Hexagonal Ta2CrCN2 from first principles

This crystal was built from Ta2WCN2 (P-6m2; itself made from TaN by substitution) by replacing W by Cr.

How was it computed?
Structure relaxed by PBEsol in the program VASP. Relaxed separately: the machine-learned potential PET-OMat-S.

Computing times, on virtual CPUs of a shared server
Method | k-points | One run
PBEsol (VASP) | 14×14×4 | 2.5 min on 1 CPU
PET-OMat-S | n/a | under 1 s on 1 CPU
One run is the wall time to compute the 6-atom cell from scratch, at fixed geometry with those k-points, plus any analysis of its bands, orbitals and charges, which differs between methods.

The properties listed below are for a state with no moment on Cr. The formation energy's elemental references include diamond-cubic C. The plasma energy is the unscreened one, from the bands' slopes on the Fermi surface, which was sampled on a fine grid of its own, and not on the k-mesh. It is not the plasmon's energy, which is shifted by transitions between bands. Among metals that have been measured, Drude fits to optical data mostly come within 10% of such values for simple and noble metals. They are up to about 40% lower for transition metals and their compounds, and lower still for strongly correlated ones. The mean over directions is a root mean square, and can be far from the value in any one direction: here the values in the basal plane and along c differ by a factor of up to 2.5. Spin-orbit coupling can matter with Ta: in tests on metals with 5d elements, it lowered the plasma energy by 5% typically and 17% at most. The product ρλ of resistivity and mean free path follows from the Fermi surface alone, which was sampled on a fine grid of its own, and not on the k-mesh. It assumes one mean free path λ for all electrons, and gives neither ρ nor λ by itself. The smaller it is, the less resistivity a thin film's or wire's surfaces add. As a guide to real films it is rough: among metals that have been measured, fits to resistivity against thickness match it for some, and are larger for most, at times tenfold. The mean over directions is a harmonic one, and can be far from the value in any one direction: here the values in the basal plane and along c differ by a factor of up to 4.0. Spin-orbit coupling can matter with Ta: in tests on W and Pt, it raised ρλ by 10 to 25%.

Where are the atoms?
The crystal is hexagonal, P-6m2 (No. 187), with a = 2.893 Å, c = 8.290 Å. Its sites are C 1e (2/3, 1/3, 0); N 2i (2/3, 1/3, 0.350); Ta 2g (0, 0, 0.173); Cr 1b (0, 0, 1/2).

What is known of its stability?
At 0 K, PET-OMat-S finds no imaginary vibration in a supercell of 24 atoms.

What does the calculation predict?
Property | Method and value
Formation energy (eV/atom) | PBEsol gives −0.697, PET-OMat-S gives −0.612
Volume per atom (Å³) | PBEsol gives 10.01, PET-OMat-S gives 10.29
Drude plasma energy (mean over directions), in eV | PBEsol gives 2.27
Resistivity times mean free path, ρλ (mean over directions), in 10⁻¹⁶ Ω m² | PBEsol gives 23.5

It has no band gap in PBEsol, and the states at the Fermi level are mainly Cr d and Ta d.